Crystal record: Mg4Cd6Se3STe6 (C2)

Mg4Cd6Se3STe6 was derived from Mg2Cd3Se2Te3 (I-4m2; itself made from CdTe by substitution) by replacing 25% of the Se by S in an ordered pattern.

VASP relaxed the cell in HSE06, with PBE PAW potentials (Mg, S, Se, Cd, Te_GW), a 450 eV cutoff, Gaussian smearing of 0.02 eV, 25% exact exchange screened at 0.2 1/Å, and energies, forces and stresses corrected to twice the k-points along each axis by r2SCAN's change. A copy was also relaxed with r2SCAN (VASP).

Computing times, on virtual CPUs of a shared Intel Xeon server
Method | k-points | One run
HSE06 (VASP) | 2×2×2 | 7.3 min on 16 CPUs
r2SCAN (VASP) | 3×3×3 | 5.1 min on 4 CPUs
TASK (VASP) | 3×3×3 | 8 min on 2 CPUs
One run is the wall time to compute the 20-atom cell from scratch, at fixed geometry with those k-points, plus any analysis of its bands, orbitals and charges, which differs between methods. Semilocal runs correct the energies, forces and stresses of HSE06 (VASP) for a coarse k-mesh, and a single run's time leaves them out.

Spin-orbit coupling is left out of the properties listed below, though the crystal holds Te. The formation energy's elemental references include the S8 molecule. The HSE06 k-mesh is coarse, which can put its gap about 0.1 eV off.

The crystal is monoclinic (C2). Its primitive cell in extended XYZ format, in Å:
20
Lattice="-4.4792 4.4785 0 -4.479 -4.4784 0 2.2395 2.2392 15.7654" pbc="T T T"
Mg -4.471 4.47 9.521
Mg -4.487 0.008 9.521
Mg -2.238 2.225 6.213
Mg -2.241 -2.225 6.213
S -6.719 0 1.45
Se -2.24 0 1.46
Se -2.24 4.479 14.355
Se -2.24 0 14.357
Cd -2.225 2.238 12.875
Cd -2.254 -2.238 12.875
Cd -4.415 4.478 2.862
Cd -4.543 0.001 2.862
Cd -6.718 2.187 0.06
Cd -6.719 -2.187 0.06
Te -6.719 0 7.855
Te -2.24 0 7.88
Te -4.479 2.239 4.575
Te -4.479 -2.239 4.572
Te -4.479 2.239 11.174
Te 0 2.239 11.149

Method | Band gap (eV) | Formation energy (eV/atom) | Volume per atom (Å³)
HSE06 | 2.00 | −0.819 | 31.62
r2SCAN | 1.64 | −0.828 | 31.58

In HSE06 the gap is direct in this ordered cell; the valence edge is mainly Te p; the conduction edge is mainly Cd s and Te s. TASK in the program VASP disagrees on the band gap, giving 2.57 eV. PBEsol in the program VASP disagrees on the band gap, giving 1.12 eV.

At 0 K, the machine-learned potential SevenNet-0 finds no imaginary vibration in a supercell of 80 atoms.